Computed properties of Ta2HfNbCo6Al2 (P3m1)

This crystal was built from TaNbCo3Ga (P-6m2; itself made from Nb2Co3Ga by substitution) by replacing 50% of the Nb by Hf in an ordered pattern, then replacing Ga by Al.

Method
GPAW relaxed the cell in PBE, with GPAW's PBE PAW data sets, plane waves to 650 eV, Gaussian smearing of 0.1 eV. That geometry also served for r2SCAN (VASP). A copy was also relaxed with the machine-learned potential MACE-MPA-0.

Computing times, on virtual CPUs of a shared server
Method | k-points | One run
PBE (GPAW) | 7×7×4 | 82 s on 8 CPUs
r2SCAN (VASP) | 7×7×4 | not given
MACE-MPA-0 | n/a | under 1 s on 1 CPU
One run is the wall time to compute the 12-atom cell from scratch, at fixed geometry with those k-points, plus any analysis of its bands, orbitals and charges, which differs between methods.

The density of states is a broadened average over interpolated bands, and can be 20% or more from the value at the Fermi level itself. The properties listed below are for a state with no moment on Co.

Structure
data_Ta2HfNbCo6Al2
_symmetry_space_group_name_H-M 'P3m1'
_symmetry_Int_Tables_number 156
_cell_length_a 4.944
_cell_length_b 4.944
_cell_length_c 7.677
_cell_angle_alpha 90
_cell_angle_beta 90
_cell_angle_gamma 120
loop_
_atom_site_label
_atom_site_fract_x
_atom_site_fract_y
_atom_site_fract_z
Co1 0.172 0.3439 0.0006
Co2 0.3429 0.1715 0.4995
Al1 0 0 0.2499
Al2 0 0 0.7506
Hf1 0.6667 0.3333 0.1763
Nb1 0.6667 0.3333 0.7918
Ta1 0.3333 0.6667 0.3265
Ta2 0.3333 0.6667 0.7044

Properties
Property | Method and value
Formation energy (eV/atom) | PBE gives −0.362, MACE-MPA-0 gives −0.370
Volume per atom (Å³) | PBE gives 13.55, MACE-MPA-0 gives 13.46
Bulk modulus (GPa) | MACE-MPA-0 gives 183
Density of states within 0.4 eV of E_F (states/eV per atom) | PBE gives 1.20, r2SCAN gives 1.09

It has no band gap in PBE.

Stability
At 0 K, MACE-MPA-0 finds no imaginary vibration in a supercell of 48 atoms.